Crystal record: Ti3N (P6322)

The starting structure is a calculated one from the Alexandria database (agm005543670).

r2SCAN: meta-GGA DFT, gave the structure
HSE06: hybrid DFT, relaxed for itself
PBEsol: plane-wave DFT, relaxed for itself
PET-OMat-S: machine-learned potential, relaxed for itself

Computing times, on virtual CPUs of a shared AMD EPYC server
Method | k-points | One run
r2SCAN | 8×8×8 | 44 s on 1 CPU
PBEsol | 8×8×8 | 35 s on 1 CPU
r2SCAN+SOC | 8×8×8 | 2.2 min on 1 CPU
HSE06 | 7×7×7 | 72 s on 4 CPUs
PET-OMat-S | n/a | under 1 s on 1 CPU
PBEsol+DMFT (w2dynamics) | 10×12×12 | not given
One run is the wall time to compute the 8-atom cell from scratch, at fixed geometry with those k-points, plus any analysis of its bands, orbitals and charges, which differs between methods. DMFT's k-points and times are for primitive cells, which can have fewer atoms, and one run covers its bands and all the iterations of its loop.

HSE06 tends to make a metal's bands too wide and its moments too large, so a GGA is often nearer to measurement. The density of states is a broadened average over interpolated bands, and can be 20% or more from the value at the Fermi level itself.

The crystal is hexagonal (P6322). Its primitive cell in POSCAR format:
Ti3N
1.0
5.1358 0 0
-2.5679 4.4477 0
0 0 4.8253
N Ti
2 6
Direct
0.3333 0.6667 0.75
0.6667 0.3333 0.25
0.3466 0 0.5
0.3466 0.3466 0
0 0.3466 0.5
0.6534 0 0
0.6534 0.6534 0.5
0 0.6534 0

Formation energy (eV/atom): r2SCAN gives −1.092, HSE06 gives −1.076, PBEsol gives −1.082, PET-OMat-S gives −1.013
Volume per atom (Å³): r2SCAN gives 13.78, HSE06 gives 13.56, PBEsol gives 13.46, PET-OMat-S gives 13.83
Bulk modulus (GPa): HSE06 gives 181, PBEsol gives 169, PET-OMat-S gives 153
Density of states at E_F (states/eV per atom): r2SCAN gives 0.47, HSE06 gives 0.23, PBEsol gives 0.58
Shear modulus (GPa): HSE06 gives 84, PBEsol gives 76, PET-OMat-S gives 74
Debye temperature from elasticity (K): HSE06 gives 583, PBEsol gives 553, PET-OMat-S gives 547
Highest phonon at Γ (cm⁻¹): HSE06 gives 597, PBEsol gives 601, PET-OMat-S gives 580

It has no band gap in r2SCAN, and the states at the Fermi level are mainly Ti d. It has none in HSE06 either. Dynamical mean-field theory (PBEsol+DMFT in w2dynamics; U = 4.6 eV and J = 0.57 eV on Ti d; a static U of 6 eV on N p) describes the paramagnet at 600 K. Such results depend on U and J, and some true Mott insulators stay metals. The paramagnet is a Fermi liquid. It has a mass enhancement of 1.2 and no large unscreened d moment.

At 0 K, r2SCAN finds no imaginary vibration in a supercell of 96 atoms.